Monoclinic VFeB8 from first principles

This crystal was modelled from CrFeB8 (P2/m; itself made from MnB4 by substitution) by replacing Cr by V.

How was it computed?
VASP relaxed the cell in PBEsol, with PBE PAW potentials (B, V_sv, Fe), a 520 eV cutoff, Gaussian smearing of 0.1 eV. A copy was also relaxed with the machine-learned potential MACE-MPA-0.

Computing times, on virtual CPUs of a shared server
Method | k-points | One run
PBEsol (VASP) | 7×10×6 | 2.5 min on 8 CPUs
MACE-MPA-0 | n/a | under 1 s on 1 CPU
One run is the wall time to compute the 10-atom cell from scratch, at fixed geometry with those k-points, plus any analysis of its bands, orbitals and charges, which differs between methods.

The density of states is a broadened average over interpolated bands, and can be 20% or more from the value at the Fermi level itself. The spins were started parallel, and another order may lie lower.

Where are the atoms?
Monoclinic, P2/m (No. 10), with a = 4.640 Å, b = 2.923 Å, c = 5.408 Å, β = 90.1°
B 2n (0.667, 1/2, 0.131), 2m (0.162, 0, 0.368), 2n (0.262, 1/2, 0.180), 2m (0.230, 0, 0.686)
V 1h (1/2, 1/2, 1/2)
Fe 1a (0, 0, 0)

What does the calculation predict?
Property | PBEsol | MACE-MPA-0
Formation energy (eV/atom) | −0.313 | −0.279
Spin moment per atom (μB) | 0.02 | n/a
Volume per atom (Å³) | 7.33 | 7.45
Bulk modulus (GPa) | n/a | 286
Density of states at E_F (states/eV per atom) | 0.26 | n/a

It has no band gap in PBEsol, and the states at the Fermi level are mainly Fe d, B p and V d.

What is known of its stability?
At 0 K, MACE-MPA-0 finds no imaginary vibration in a supercell of 80 atoms.